Relaxed structures: Sn2ZnO3

In Sn2ZnO3, every Sn atom was replaced by Ge or Cd. Each began in the structure of Sn2ZnO3, and the atoms and the lattice relaxed within its symmetry.

Sn2ZnO3 (C2/m), relaxed in LDA (CP2K):
{"group": "C2/m", "cell": {"a": 9.328, "b": 5.33, "c": 8.103, "beta": 111.53}, "sites": [["O", "4g", 0, 0.2451, 0], ["O", "8j", 0.1296, 0.246, 0.3477], ["Sn", "4i", 0.0491, 0, 0.818], ["Sn", "4i", 0.1715, 0.5, 0.5747], ["Zn", "4i", 0.1475, 0.5, 0.1643]]}

Ge2ZnO3 (C2/m), unstable to distortion according to a learned potential, relaxed in PBEsol (GPAW):
{"group": "C2/m", "cell": {"a": 8.681, "b": 5.143, "c": 7.891, "beta": 112.09}, "sites": [["Ge", "4i", 0.0335, 0, 0.8207], ["Ge", "4i", 0.1674, 0.5, 0.5578], ["O", "4g", 0, 0.2363, 0], ["O", "8j", 0.1303, 0.2412, 0.3472], ["Zn", "4i", 0.1735, 0.5, 0.163]]}

Ge2ZnO3 (C2/m), unstable to distortion according to a learned potential, relaxed in LDA (CP2K):
{"group": "C2/m", "cell": {"a": 8.604, "b": 5.081, "c": 7.798, "beta": 112.12}, "sites": [["Ge", "4i", 0.033, 0, 0.8203], ["Ge", "4i", 0.1657, 0.5, 0.5562], ["O", "4g", 0, 0.2361, 0], ["O", "8j", 0.131, 0.2411, 0.3471], ["Zn", "4i", 0.1758, 0.5, 0.1619]]}

Cd2ZnO3 (C2/m), unstable to distortion according to a learned potential, relaxed in r2SCAN (VASP):
{"group": "C2/m", "cell": {"a": 6.897, "b": 5.845, "c": 8.05, "beta": 98.28}, "sites": [["Cd", "4i", 0.018, 0, 0.2075], ["Cd", "4i", 0.1797, 0.5, 0.4395], ["O", "4g", 0, 0.2631, 0], ["O", "8j", 0.1517, 0.2736, 0.6739], ["Zn", "4i", 0.1085, 0.5, 0.8639]]}

Cd2ZnO3 (C2/m), unstable to distortion according to a learned potential, relaxed in PBEsol (GPAW):
{"group": "C2/m", "cell": {"a": 6.865, "b": 5.795, "c": 7.986, "beta": 98.34}, "sites": [["Cd", "4i", 0.0192, 0, 0.2091], ["Cd", "4i", 0.1776, 0.5, 0.4387], ["O", "4g", 0, 0.2614, 0], ["O", "8j", 0.1521, 0.2722, 0.6734], ["Zn", "4i", 0.1114, 0.5, 0.8647]]}

Cd2ZnO3 (C2/m), unstable to distortion according to a learned potential, relaxed in LDA (CP2K):
{"group": "C2/m", "cell": {"a": 6.85, "b": 5.766, "c": 7.918, "beta": 98.42}, "sites": [["Cd", "4i", 0.0228, 0, 0.2103], ["Cd", "4i", 0.1768, 0.5, 0.4361], ["O", "4g", 0, 0.2629, 0], ["O", "8j", 0.1508, 0.2729, 0.6739], ["Zn", "4i", 0.1128, 0.5, 0.8656]]}

Cd2ZnO3 (C2/m), held on the lattice of Sn2ZnO3, relaxed in r2SCAN (VASP):
{"group": "C2/m", "cell": {"a": 9.502, "b": 5.385, "c": 8.214, "beta": 112.11}, "sites": [["Cd", "4i", 0.0678, 0, 0.8287], ["Cd", "4i", 0.2066, 0.5, 0.5885], ["O", "4g", 0, 0.2563, 0], ["O", "8j", 0.0911, 0.2516, 0.3649], ["Zn", "4i", 0.0697, 0.5, 0.1889]]}

Cd2ZnO3 (C2/m), held on the lattice of Sn2ZnO3, relaxed in PBEsol (GPAW):
{"group": "C2/m", "cell": {"a": 9.392, "b": 5.367, "c": 8.135, "beta": 111.52}, "sites": [["Cd", "4i", 0.0667, 0, 0.827], ["Cd", "4i", 0.2053, 0.5, 0.5882], ["O", "4g", 0, 0.2556, 0], ["O", "8j", 0.0926, 0.2509, 0.3655], ["Zn", "4i", 0.0728, 0.5, 0.189]]}

Cd2ZnO3 (C2/m), held on the lattice of Sn2ZnO3, relaxed in LDA (CP2K):
{"group": "C2/m", "cell": {"a": 9.328, "b": 5.329, "c": 8.103, "beta": 111.53}, "sites": [["Cd", "4i", 0.0719, 0, 0.8274], ["Cd", "4i", 0.2016, 0.5, 0.5914], ["O", "4g", 0, 0.256, 0], ["O", "8j", 0.0942, 0.2513, 0.3634], ["Zn", "4i", 0.077, 0.5, 0.1883]]}
